Computed properties of CaMgO4 (R-3)

CaMgO4 was derived from MgO2 (Pa-3) by replacing 50% of the Mg by Ca in an ordered pattern, then rearranging the Ca and Mg atoms into a pattern of space group P-1.

Structure relaxed by HSE06 in the program VASP. Also run on that structure: TM (VASP). Relaxed separately: r2SCAN (VASP) and the machine-learned potential MACE-MPA-0.

Computing times, on virtual CPUs of a shared Intel Xeon server
Method | k-points | One run
HSE06 (VASP) | 2×2×2 | 4.9 min on 8 CPUs
r2SCAN (VASP) | 4×4×4 | 2.8 min on 4 CPUs
TM (VASP) | 4×4×4 | 6 min on 2 CPUs
LAK (VASP) | 4×4×4 | 7.7 min on 2 CPUs
N12-SX (VASP) | 2×2×3 | 6 min on 16 CPUs
HSE06+BSE (VASP) | 4×4×4 | 24 min on 16 CPUs
MACE-MPA-0 | n/a | under 1 s on 1 CPU
One run is the wall time to compute the 24-atom cell from scratch, at fixed geometry with those k-points, plus any analysis of its bands, orbitals and charges, which differs between methods. Semilocal runs correct the energies, forces and stresses of HSE06 (VASP) for a coarse k-mesh, and a single run's time leaves them out. The time of a method with +BSE in its name includes its semilocal bands and screening, but not the run whose gap it borrows.

TM is Tao and Mo's meta-GGA, which comes from an expansion of the density matrix. TM typically makes a semiconductor's gap 1.0 eV too narrow. The HSE06 k-mesh is coarse, which can put its gap about 0.05 eV off.

Property | HSE06 | r2SCAN | MACE-MPA-0 | TM
Band gap (eV) | 5.55 | 3.84 | n/a | 3.54
Formation energy (eV/atom) | −1.836 | −1.983 | −1.935 | n/a
Volume per atom (Å³) | 11.30 | 11.28 | 11.64 | n/a
Bulk modulus (GPa) | n/a | n/a | 106 | n/a
Harmonic-mean electron mass (m_e) | n/a | 1.296 | n/a | 1.178
Harmonic-mean hole mass (m_e) | n/a | 1.97 | n/a | 1.96

In HSE06 the gap is direct in this ordered cell; the valence edge is mainly O p; the conduction edge is mainly O p and Ca d. Excitons were added by the Bethe-Salpeter equation (HSE06+BSE, in VASP), on PBEsol bands moved rigidly to the gap of HSE06. A supercell's folded zone can make an indirect gap and its exciton count as direct. In tests, such excitons' binding energies lay up to 35% above those of published calculations. The ions are held still. In a polar crystal their screening weakens the real binding, at times severalfold if it is well under 1 eV. The equation's k-mesh and limited bands can put its refractive index 5% off, or 10% near the absorption edge. HSE06's gap is often 1 to 3 eV too narrow in a wide-gap crystal, and about 1 eV in a thin film, which puts the excitons too low by as much, and an index up to 15% too high. In HSE06+BSE, the lowest direct exciton's binding energy is 2.37 eV, the lowest bright exciton's energy is 3.27 eV and the mean refractive index at 589 nm is 1.77. The binding energy counts from the smallest direct gap, and that exciton is dark or weak.

At 0 K, MACE-MPA-0 finds no imaginary vibration at the zone centre. In HSE06 another ordering, of space group P21/c, lies 26 meV/atom lower.

data_CaMgO4
_symmetry_space_group_name_H-M 'R-3'
_symmetry_Int_Tables_number 148
_cell_length_a 7.23
_cell_length_b 7.23
_cell_length_c 17.982
_cell_angle_alpha 90
_cell_angle_beta 90
_cell_angle_gamma 120
loop_
_atom_site_label
_atom_site_fract_x
_atom_site_fract_y
_atom_site_fract_z
O1 0.0587 0.4393 0.2455
O2 0.0631 0.2795 0.0616
O3 0 0 0.2162
O4 0 0 0.2977
Ca1 0 0.5 0.5
Mg1 0 0.5 0
Ca2 0 0 0.5
Mg2 0 0 0

Ca has 6 O at 2.27 to 2.38 Å; Mg has 6 O at 2.07 to 2.18 Å.